Orthorhombic PtPd5Ni6 from first principles

PtPd5Ni6 was modelled from CoPd5Ni6 (Pmm2; itself made from Ni by substitution) by replacing Co by Pt.

Method
We optimised the atoms and lattice with plane-wave PBEsol in VASP, keeping the symmetry. We then ran r2SCAN (VASP) on the result. For comparison we relaxed it with the machine-learned potential MACE-MPA-0.

Computing times, on virtual CPUs of a shared Intel Xeon server
Method | k-points | One run
PBEsol (VASP) | 12×7×2 | 3.4 min on 12 CPUs
r2SCAN (VASP) | 12×7×2 | 11 min on 16 CPUs
MACE-MPA-0 | n/a | under 1 s on 1 CPU
One run is the wall time to compute the 12-atom cell from scratch, at fixed geometry with those k-points, plus any analysis of its bands, orbitals and charges, which differs between methods.

The density of states is a broadened average over interpolated bands, and can be 20% or more from the value at the Fermi level itself. The spins were started parallel, and another order may lie lower.

Structure
Orthorhombic, Pmm2 (No. 25), with a = 2.657 Å, b = 4.288 Å, c = 13.385 Å
Pt 1a (0, 0, 0.6062)
Ni 1b (0, 1/2, 0.7175), 1c (1/2, 0, 0.7695), 1d (1/2, 1/2, 0.5647), 1c (1/2, 0, 0.4415), 1a (0, 0, 0.2858), 1b (0, 1/2, 0.0539)
Pd 1d (1/2, 1/2, 0.8799), 1a (0, 0, 0.9388), 1b (0, 1/2, 0.4021), 1d (1/2, 1/2, 0.2267), 1c (1/2, 0, 0.1135)

Properties
Formation energy (eV/atom): PBEsol gives 0.050, MACE-MPA-0 gives 0.039
Spin moment per atom (μB): PBEsol gives 0.51, r2SCAN gives 0.58
Volume per atom (Å³): PBEsol gives 12.71, MACE-MPA-0 gives 13.37
Density of states within 0.4 eV of E_F (states/eV per atom): PBEsol gives 1.64, r2SCAN gives 1.17

It has no band gap in PBEsol, and the states at the Fermi level are mainly Ni d and Pd d. In Quantum ESPRESSO, PBEsol gives a spin moment per atom of 0.38 μB.

Stability
At 0 K, MACE-MPA-0 finds almost no stiffness against one strain. In PBEsol it is unstable against its elements.